Relaxed structures: SmRuGe

Films of SmRuGe with (100) faces were cut to different thicknesses. Each has the bulk's composition, and bare surfaces. The in-plane lattice was held at the bulk's, and all atoms relaxed.

The (100) surface of SmRuGe (P4/nmm), 4.3 Å film, spin-polarized, relaxed in PBEsol:
6
Lattice="4.2694 0 0 0 6.7095 0 0 0 15.1347" pbc="T T F"
Sm 0 4.838 6.403
Ge 0 1.318 6.489
Ru 2.135 0.141 6.629
Ru 0 6.568 8.506
Ge 2.135 5.391 8.646
Sm 2.135 1.871 8.732

The (100) surface of SmRuGe (P4/nmm), 6.4 Å film, spin-polarized, relaxed in PBEsol:
9
Lattice="4.2694 0 0 0 6.7095 0 0 0 17.2694" pbc="T T F"
Sm 0 4.778 6.352
Ge 0 1.223 6.479
Ru 2.135 0.039 6.753
Sm 2.135 2.107 8.635
Ge 2.135 5.188 8.635
Ru 0 6.58 8.635
Ru 2.135 0.039 10.517
Ge 0 1.223 10.79
Sm 0 4.778 10.918

The (100) surface of SmRuGe (P4/nmm), 8.5 Å film, spin-polarized, relaxed in PBEsol:
12
Lattice="4.2694 0 0 0 6.7095 0 0 0 19.4041" pbc="T T F"
Sm 0 4.871 6.353
Ge 0 1.283 6.474
Ru 2.135 0.104 6.682
Sm 2.135 2.164 8.573
Ge 2.135 5.365 8.645
Ru 0 6.69 8.686
Ru 2.135 0.02 10.718
Ge 0 1.344 10.759
Sm 0 4.546 10.832
Ru 0 6.605 12.722
Ge 2.135 5.427 12.93
Sm 2.135 1.838 13.051
